Relaxed structures: ZrTaCSn

The Zr and Ta atoms of ZrTaCSn were arranged in different patterns on the sites that they share. All patterns used one cell of 16 atoms with 8 of these sites, and the atoms and the lattice relaxed.

ZrTaCSn (P-3m1), relaxed in PBEsol (VASP):
{"group": "P-3m1", "cell": {"a": 3.279, "c": 14.118}, "sites": [["C", "1a", 0, 0, 0], ["C", "1b", 0, 0, 0.5], ["Sn", "2d", "1/3", "2/3", 0.2604], ["Ta", "2d", "1/3", "2/3", 0.5788], ["Zr", "2d", "1/3", "2/3", 0.9099]]}

ZrTaCSn (P63mc), relaxed in r2SCAN (VASP):
{"group": "P6_3mc", "cell": {"a": 3.271, "c": 14.419}, "sites": [["C", "2a", 0, 0, 0.4938], ["Sn", "2b", "1/3", "2/3", 0.7555], ["Ta", "2b", "1/3", "2/3", 0.4152], ["Zr", "2b", "1/3", "2/3", 0.0855]]}

ZrTaCSn (P63mc), relaxed in PBEsol (VASP):
{"group": "P6_3mc", "cell": {"a": 3.242, "c": 14.354}, "sites": [["C", "2a", 0, 0, 0.4944], ["Sn", "2b", "1/3", "2/3", 0.7551], ["Ta", "2b", "1/3", "2/3", 0.4152], ["Zr", "2b", "1/3", "2/3", 0.0854]]}

ZrTaCSn (P3m1), P3m1 order with 33% unlike pairs, relaxed in PBEsol (VASP):
{"group": "P3m1", "cell": {"a": 3.242, "c": 28.711}, "sites": [["C", "1a", 0, 0, 0.257], ["C", "1a", 0, 0, 0.4957], ["C", "1a", 0, 0, 0.7456], ["C", "1a", 0, 0, 0.9961], ["Sn", "1b", "1/3", "2/3", 0.3765], ["Sn", "1b", "1/3", "2/3", 0.876], ["Sn", "1c", "2/3", "1/3", 0.1266], ["Sn", "1c", "2/3", "1/3", 0.6259], ["Ta", "1b", "1/3", "2/3", 0.706], ["Ta", "1c", "2/3", "1/3", 0.2967], ["Ta", "1c", "2/3", "1/3", 0.4563], ["Ta", "1c", "2/3", "1/3", 0.9562], ["Zr", "1b", "1/3", "2/3", 0.0417], ["Zr", "1b", "1/3", "2/3", 0.2114], ["Zr", "1b", "1/3", "2/3", 0.5412], ["Zr", "1c", "2/3", "1/3", 0.7911]]}

ZrTaCSn (P3m1), P3m1 order with 17% unlike pairs, relaxed in r2SCAN (VASP):
{"group": "P3m1", "cell": {"a": 3.303, "c": 28.421}, "sites": [["C", "1a", 0, 0, 0.2472], ["C", "1a", 0, 0, 0.4966], ["C", "1a", 0, 0, 0.7589], ["C", "1a", 0, 0, 0.9972], ["Sn", "1b", "1/3", "2/3", 0.3664], ["Sn", "1b", "1/3", "2/3", 0.8783], ["Sn", "1c", "2/3", "1/3", 0.1282], ["Sn", "1c", "2/3", "1/3", 0.6271], ["Ta", "1b", "1/3", "2/3", 0.2082], ["Ta", "1c", "2/3", "1/3", 0.2862], ["Ta", "1c", "2/3", "1/3", 0.7985], ["Ta", "1c", "2/3", "1/3", 0.9579], ["Zr", "1b", "1/3", "2/3", 0.0431], ["Zr", "1b", "1/3", "2/3", 0.5414], ["Zr", "1b", "1/3", "2/3", 0.7129], ["Zr", "1c", "2/3", "1/3", 0.4517]]}

ZrTaCSn (P3m1), P3m1 order with 17% unlike pairs, relaxed in PBEsol (VASP):
{"group": "P3m1", "cell": {"a": 3.266, "c": 28.401}, "sites": [["C", "1a", 0, 0, 0.2474], ["C", "1a", 0, 0, 0.4969], ["C", "1a", 0, 0, 0.7583], ["C", "1a", 0, 0, 0.9974], ["Sn", "1b", "1/3", "2/3", 0.3671], ["Sn", "1b", "1/3", "2/3", 0.8781], ["Sn", "1c", "2/3", "1/3", 0.1278], ["Sn", "1c", "2/3", "1/3", 0.6271], ["Ta", "1b", "1/3", "2/3", 0.2079], ["Ta", "1c", "2/3", "1/3", 0.2868], ["Ta", "1c", "2/3", "1/3", 0.7981], ["Ta", "1c", "2/3", "1/3", 0.9579], ["Zr", "1b", "1/3", "2/3", 0.043], ["Zr", "1b", "1/3", "2/3", 0.5417], ["Zr", "1b", "1/3", "2/3", 0.7126], ["Zr", "1c", "2/3", "1/3", 0.452]]}
